Relaxed structures: Y4AlSb5

In Y4AlSb5, every Sb atom was replaced by P, As or Bi. Each began in the structure of Y4AlSb5, and the atoms and the lattice relaxed within its symmetry.

Y4AlP5 (I4/m), unstable to distortion according to a learned potential, relaxed in PBEsol (VASP):
{"group": "I4/m", "cell": {"a": 8.69, "c": 5.56}, "sites": [["Al", "2a", 0, 0, 0], ["P", "2b", 0, 0, 0.5], ["P", "8h", 0.0954, 0.7158, 0], ["Y", "8h", 0.0939, 0.7002, 0.5]]}

Y4AlAs5 (I4/m), unstable to distortion according to a learned potential, relaxed in PBEsol (VASP):
{"group": "I4/m", "cell": {"a": 8.946, "c": 5.714}, "sites": [["Al", "2a", 0, 0, 0], ["As", "2b", 0, 0, 0.5], ["As", "8h", 0.0958, 0.7152, 0], ["Y", "8h", 0.0937, 0.6996, 0.5]]}

Y4AlBi5 (I4/m), relaxed in PBEsol (VASP):
{"group": "I4/m", "cell": {"a": 9.798, "c": 6.193}, "sites": [["Al", "2a", 0, 0, 0], ["Bi", "2b", 0, 0, 0.5], ["Bi", "8h", 0.0987, 0.7137, 0], ["Y", "8h", 0.0938, 0.6964, 0.5]]}

Y4AlBi5 (I4/m), held on the lattice of Y4AlSb5, relaxed in r2SCAN (VASP):
{"group": "I4/m", "cell": {"a": 9.693, "c": 6.172}, "sites": [["Al", "2a", 0, 0, 0], ["Bi", "2b", 0, 0, 0.5], ["Bi", "8h", 0.0976, 0.7157, 0], ["Y", "8h", 0.0922, 0.697, 0.5]]}

Y4AlBi5 (I4/m), held on the lattice of Y4AlSb5, relaxed in PBEsol (VASP):
{"group": "I4/m", "cell": {"a": 9.567, "c": 6.08}, "sites": [["Al", "2a", 0, 0, 0], ["Bi", "2b", 0, 0, 0.5], ["Bi", "8h", 0.0988, 0.7166, 0], ["Y", "8h", 0.0914, 0.6953, 0.5]]}
